Computed properties of K3H2F (I4/mmm)

The starting structure is a calculated one from the Alexandria database (agm005627461).

Method
We optimised the atoms and lattice with plane-wave r2SCAN in our DFT code, keeping the symmetry. We then ran G0W0@r2SCAN (VASP) on the result. For comparison we relaxed it with PBEsol (our DFT code).

Computing times, on virtual CPUs of a shared AMD EPYC server
Method | k-points | One run
r2SCAN (our DFT code) | 9×9×9 | 46 s on 1 CPU
r2SCAN (VASP) | 9×9×9 | not given
PBEsol (our DFT code) | 9×9×9 | 26 s on 1 CPU
TPSS (VASP) | 9×9×9 | not given
MVS (VASP) | 9×9×9 | not given
DD-r2SCANH (our DFT code) | 5×5×5 | 50 s on 2 CPUs
HSE06 (our DFT code) | 9×9×9 | 49 s on 8 CPUs
G0W0@r2SCAN (VASP) | 4×4×4 | not given
evGW0@r2SCAN (VASP) | 4×4×4 | not given
RPA@r2SCAN (VASP) | n/a | not given
G0W0+BSE (VASP) | 6×6×6 | not given
One run is the wall time to compute the 6-atom cell from scratch, at fixed geometry with those k-points, plus any analysis of its bands, orbitals and charges, which differs between methods. One run of DD-r2SCANH (our DFT code) leaves out the run for its permittivity. The time of a method with +BSE in its name includes its semilocal bands and screening, but not the run whose gap it borrows. The RPA's time for a cell covers about twenty starts of its program, on the primitive cell and several k-meshes, which count as one run.

The G0W0@r2SCAN gap is rough, as its basis and k-mesh aren't fully converged.

Structure
data_K3H2F
_symmetry_space_group_name_H-M 'I4/mmm'
_symmetry_Int_Tables_number 139
_cell_length_a 3.896
_cell_length_b 3.896
_cell_length_c 16.551
_cell_angle_alpha 90
_cell_angle_beta 90
_cell_angle_gamma 90
loop_
_atom_site_label
_atom_site_fract_x
_atom_site_fract_y
_atom_site_fract_z
H1 0 0 0.1652
F1 0 0 0.5
K1 0 0 0
K2 0 0 0.3375

Properties
Property | r2SCAN | G0W0@r2SCAN | PBEsol
Band gap (eV) | 4.42 | 7.11 | 3.80
Formation energy (eV/atom) | −1.161 | n/a | −1.046
Volume per atom (Å³) | 20.93 | n/a | 20.54
Bulk modulus (GPa) | n/a | n/a | 19
Harmonic-mean electron mass (m_e) | 1.234 | n/a | 0.845
Harmonic-mean hole mass (m_e) | 1.50 | n/a | 1.34

In r2SCAN the gap is indirect; the valence edge is mainly H s. The self-consistent evGW0@r2SCAN in the program VASP gives a band gap of 7.45 eV. Excitons were added by the Bethe-Salpeter equation (G0W0+BSE, in VASP), on PBEsol bands moved rigidly to the gap of G0W0@r2SCAN. In tests, such excitons' binding energies lay up to 35% above those of published calculations. The ions are held still. In a polar crystal their screening weakens the real binding, at times severalfold if it is well under 1 eV. The equation's k-mesh and limited bands can put its refractive index 5% off, or 10% near the absorption edge. Too narrow a borrowed gap puts the excitons too low by as much, and an index too high. In G0W0+BSE, the lowest direct exciton's binding energy is 1.34 eV, the lowest bright exciton's energy is 5.85 eV and the mean refractive index at 589 nm is 1.60. The binding energy counts from the smallest direct gap, and that exciton is bright. The cohesive energies that follow leave out zero-point motion and spin-orbit coupling. Auxiliary-field quantum Monte Carlo (AFQMC, in our DFT code with VASP) gives a cohesive energy of 2.51 ± 0.05 eV/atom at the r2SCAN geometry, while PBEsol gives 2.51, r2SCAN gives 2.51, Hartree-Fock gives 1.76 and the RPA on Hartree-Fock's orbitals gives 2.38.

Stability
At 0 K, r2SCAN finds no imaginary vibration at the zone centre. The RPA's numerical error is about 5 meV per atom in a crystal with a clear gap and 15 in one without, or at times three times that, so it doesn't resolve smaller differences. In RPA@r2SCAN (VASP), at the r2SCAN geometry, this crystal's formation energy from the elements is −1.168 eV/atom.